Relaxed structures: InAlMgO4

In InAlMgO4, a fraction x of the In atoms was replaced by Sc. Every composition used one cell of 21 atoms with 3 of these sites, and the atoms and the lattice relaxed.

ScIn2Al3Mg3O12 (Cm), relaxed in PBEsol (VASP):
{"group": "Cm", "cell": {"a": 5.667, "b": 9.815, "c": 8.571, "beta": 102.73}, "sites": [["Al", "2a", 0.2872, 0.5, 0.3624], ["Al", "4b", 0.2878, 0.1668, 0.363], ["In", "4b", 0.0033, 0.3333, 0.0098], ["Mg", "2a", 0.2149, 0, 0.6475], ["Mg", "4b", 0.2161, 0.3338, 0.6471], ["O", "2a", 0.1226, 0, 0.3663], ["O", "2a", 0.2178, 0.5, 0.1409], ["O", "2a", 0.2848, 0, 0.8849], ["O", "2a", 0.3618, 0.5, 0.5847], ["O", "4b", 0.1221, 0.3331, 0.3671], ["O", "4b", 0.2116, 0.1646, 0.141], ["O", "4b", 0.3, 0.3385, 0.8848], ["O", "4b", 0.3621, 0.1666, 0.5867], ["Sc", "2a", 0.0048, 0, 0.0142]]}

Sc2InAl3Mg3O12 (Cm), relaxed in PBEsol (VASP):
{"group": "Cm", "cell": {"a": 5.64, "b": 9.769, "c": 8.536, "beta": 102.73}, "sites": [["Al", "2a", 0.2874, 0.5, 0.362], ["Al", "4b", 0.2871, 0.1666, 0.3613], ["In", "2a", 0.0029, 0, 0.0091], ["Mg", "2a", 0.2176, 0, 0.6494], ["Mg", "4b", 0.2159, 0.3328, 0.6492], ["O", "2a", 0.1209, 0, 0.3644], ["O", "2a", 0.2077, 0.5, 0.1389], ["O", "2a", 0.3066, 0, 0.8875], ["O", "2a", 0.3627, 0.5, 0.5875], ["O", "4b", 0.122, 0.3336, 0.365], ["O", "4b", 0.2156, 0.1693, 0.1388], ["O", "4b", 0.2903, 0.3279, 0.8874], ["O", "4b", 0.3616, 0.1666, 0.5851], ["Sc", "4b", 0.0047, 0.3334, 0.0137]]}
